Relaxed structures: Ru2NiB2

In Ru2NiB2, one Ni atom in 8 was replaced by Al or Pt. All runs used one cell of 40 atoms, in which the atoms and the lattice relaxed.

Ru2NiB2 (P4/mbm), relaxed in r2SCAN+rVV10:
{"group": "P4/mbm", "cell": {"a": 5.348, "c": 3.347}, "sites": [["B", "4g", 0.1224, 0.3776, 0], ["Ni", "2a", 0, 0, 0], ["Ru", "4h", 0.1749, 0.6749, 0.5]]}

Al substituting for Ni in Ru2NiB2 (P4/mbm), 1 in 8, relaxed in r2SCAN:
{"group": "I4/m", "cell": {"a": 7.633, "c": 13.326}, "sites": [["Al", "2a", 0, 0, 0], ["B", "8h", 0.1245, 0.2488, 0.5], ["B", "8h", 0.1358, 0.2649, 0], ["B", "16i", 0.1281, 0.249, 0.2482], ["Ni", "2b", 0, 0, 0.5], ["Ni", "4c", 0, 0.5, 0], ["Ni", "4d", 0, 0.5, 0.25], ["Ni", "4e", 0, 0, 0.248], ["Ru", "16i", 0.0749, 0.7495, 0.1223], ["Ru", "16i", 0.0773, 0.7515, 0.3732]]}

Al substituting for Ni in Ru2NiB2 (P4/mbm), 1 in 8, relaxed in PBEsol:
{"group": "I4/m", "cell": {"a": 7.599, "c": 13.321}, "sites": [["Al", "2a", 0, 0, 0], ["B", "8h", 0.1239, 0.249, 0.5], ["B", "8h", 0.1358, 0.2648, 0], ["B", "16i", 0.1278, 0.2491, 0.2483], ["Ni", "2b", 0, 0, 0.5], ["Ni", "4c", 0, 0.5, 0], ["Ni", "4d", 0, 0.5, 0.25], ["Ni", "4e", 0, 0, 0.248], ["Ru", "16i", 0.075, 0.7492, 0.1225], ["Ru", "16i", 0.0767, 0.7514, 0.3733]]}

Al substituting for Ni in Ru2NiB2 (P4/mbm), 1 in 8, relaxed in r2SCAN+rVV10:
{"group": "I4/m", "cell": {"a": 7.615, "c": 13.31}, "sites": [["Al", "2a", 0, 0, 0], ["B", "8h", 0.1242, 0.2488, 0.5], ["B", "8h", 0.1357, 0.2647, 0], ["B", "16i", 0.1279, 0.249, 0.2482], ["Ni", "2b", 0, 0, 0.5], ["Ni", "4c", 0, 0.5, 0], ["Ni", "4d", 0, 0.5, 0.25], ["Ni", "4e", 0, 0, 0.248], ["Ru", "16i", 0.0749, 0.7494, 0.1224], ["Ru", "16i", 0.077, 0.7515, 0.3732]]}

Pt substituting for Ni in Ru2NiB2 (P4/mbm), 1 in 8, relaxed in r2SCAN:
{"group": "I4/m", "cell": {"a": 7.614, "c": 13.507}, "sites": [["B", "8h", 0.1256, 0.2499, 0.5], ["B", "8h", 0.133, 0.2608, 0], ["B", "16i", 0.1279, 0.2493, 0.2502], ["Ni", "2b", 0, 0, 0.5], ["Ni", "4c", 0, 0.5, 0], ["Ni", "4d", 0, 0.5, 0.25], ["Ni", "4e", 0, 0, 0.2509], ["Pt", "2a", 0, 0, 0], ["Ru", "16i", 0.073, 0.75, 0.3765], ["Ru", "16i", 0.0785, 0.7461, 0.1298]]}

Pt substituting for Ni in Ru2NiB2 (P4/mbm), 1 in 8, relaxed in PBEsol:
{"group": "I4/m", "cell": {"a": 7.58, "c": 13.495}, "sites": [["B", "8h", 0.1254, 0.2499, 0.5], ["B", "8h", 0.1326, 0.2607, 0], ["B", "16i", 0.1277, 0.2494, 0.2502], ["Ni", "2b", 0, 0, 0.5], ["Ni", "4c", 0, 0.5, 0], ["Ni", "4d", 0, 0.5, 0.25], ["Ni", "4e", 0, 0, 0.2507], ["Pt", "2a", 0, 0, 0], ["Ru", "16i", 0.0732, 0.7501, 0.3763], ["Ru", "16i", 0.0777, 0.7462, 0.1294]]}

Pt substituting for Ni in Ru2NiB2 (P4/mbm), 1 in 8, relaxed in r2SCAN+rVV10:
{"group": "I4/m", "cell": {"a": 7.596, "c": 13.488}, "sites": [["B", "8h", 0.1255, 0.25, 0.5], ["B", "8h", 0.1327, 0.2608, 0], ["B", "16i", 0.1278, 0.2493, 0.2502], ["Ni", "2b", 0, 0, 0.5], ["Ni", "4c", 0, 0.5, 0], ["Ni", "4d", 0, 0.5, 0.25], ["Ni", "4e", 0, 0, 0.2508], ["Pt", "2a", 0, 0, 0], ["Ru", "16i", 0.073, 0.75, 0.3764], ["Ru", "16i", 0.0782, 0.7461, 0.1297]]}
